Fe3Co4Ni2Ge3 (P-3m1)

This crystal was built from Fe3Co4Ni2Si3 (P-3m1; itself made from Co2FeSi by substitution) by replacing Si by Ge.

We optimised the atoms and lattice with plane-wave PBE in our DFT code, keeping the symmetry. We then ran LDA (VASP) on the result. For comparison we relaxed it with the machine-learned potential PET-OMat-S.

Computing times, on virtual CPUs of a shared Intel Xeon (Granite Rapids) server
Method | k-points | One run
PBE (our DFT code) | 9×9×3 | 2.8 min on 2 CPUs
LDA (VASP) | 9×9×3 | not given
PET-OMat-S | n/a | under 1 s on 1 CPU
One run is the wall time to compute the 12-atom cell from scratch, at fixed geometry with those k-points, plus any analysis of its bands, orbitals and charges, which differs between methods.

The density of states is a broadened average over interpolated bands, and can be 20% or more from the value at the Fermi level itself. Bulk Fe3Co4Ni2Ge3 was computed with parallel spins. At its relaxed geometry under PBE, the lower of two antiparallel starts ends within 15 meV per magnetic atom, so the true order is left open.

The crystal is trigonal (P-3m1). Its primitive cell in extended XYZ format, in Å:
12
Lattice="-2.0305 3.517 0 -2.0305 -3.517 0 0 0 9.9525" pbc="T T T"
Ge -2.031 -1.172 8.268
Ge 0 0 4.976
Ge -2.031 1.172 1.684
Fe 0 0 0
Fe -2.031 1.172 6.673
Fe -2.031 -1.172 3.28
Co 0 0 7.491
Co -2.031 1.172 9.144
Co -2.031 -1.172 0.809
Co 0 0 2.461
Ni -2.031 1.172 4.163
Ni -2.031 -1.172 5.79

Formation energy (eV/atom): PBE gives −0.137, PET-OMat-S gives −0.139
Spin moment per atom (μB): PBE gives 1.18, LDA gives 1.09
Volume per atom (Å³): PBE gives 11.85, PET-OMat-S gives 11.84
Bulk modulus (GPa): PET-OMat-S gives 160
Density of states within 0.4 eV of E_F (states/eV per atom): PBE gives 0.89, LDA gives 1.11

It has no band gap in PBE, and the states at the Fermi level are mainly Fe d and Co d.

At 0 K, PET-OMat-S finds no imaginary vibration in a supercell of 48 atoms.